Relaxed structures: ZrPtS4

Biaxial strain was applied to ZrPtS4 in the (100) plane. Positive strain is tensile. Indices refer to the conventional cell of the ordered crystal (P2/m). On the hexagonal axes of the simpler crystal in which Zr and Pt aren't told apart, (100) is of the type {0001}. The atoms and the rest of the lattice relaxed, so that the only stress is the imposed one.

ZrPtS4 (P2/m), -1.5% biaxial strain in the (100) plane, relaxed in PBE+D3(BJ):
{"group": "P2/m", "cell": {"a": 5.694, "b": 3.557, "c": 5.745, "beta": 92.98}, "sites": [["Pt", "1f", 0, 0.5, 0.5], ["S", "2m", 0.2524, 0, 0.6489], ["S", "2n", 0.2705, 0.5, 0.183], ["Zr", "1a", 0, 0, 0]]}

ZrPtS4 (P2/m), -3% biaxial strain in the (100) plane, relaxed in PBE+D3(BJ):
{"group": "P2/m", "cell": {"a": 5.656, "b": 3.503, "c": 5.764, "beta": 93.26}, "sites": [["Pt", "1e", 0.5, 0.5, 0], ["S", "2m", 0.3495, 0, 0.7453], ["S", "2n", 0.1838, 0.5, 0.2719], ["Zr", "1a", 0, 0, 0]]}

ZrPtS4 (P2/m), -4.5% biaxial strain in the (100) plane, relaxed in PBE+D3(BJ):
{"group": "P2/m", "cell": {"a": 5.569, "b": 3.449, "c": 5.83, "beta": 93.52}, "sites": [["Pt", "1e", 0.5, 0.5, 0], ["S", "2m", 0.3477, 0, 0.743], ["S", "2n", 0.1847, 0.5, 0.2733], ["Zr", "1a", 0, 0, 0]]}

ZrPtS4 (P2/m), -4.5% biaxial strain in the (100) plane, other dimensions held, relaxed in PBE+D3(BJ):
{"group": "P2/m", "cell": {"a": 5.57, "b": 3.449, "c": 5.625, "beta": 92.76}, "sites": [["Pt", "1e", 0.5, 0.5, 0], ["S", "2m", 0.3503, 0, 0.736], ["S", "2n", 0.1804, 0.5, 0.2826], ["Zr", "1a", 0, 0, 0]]}
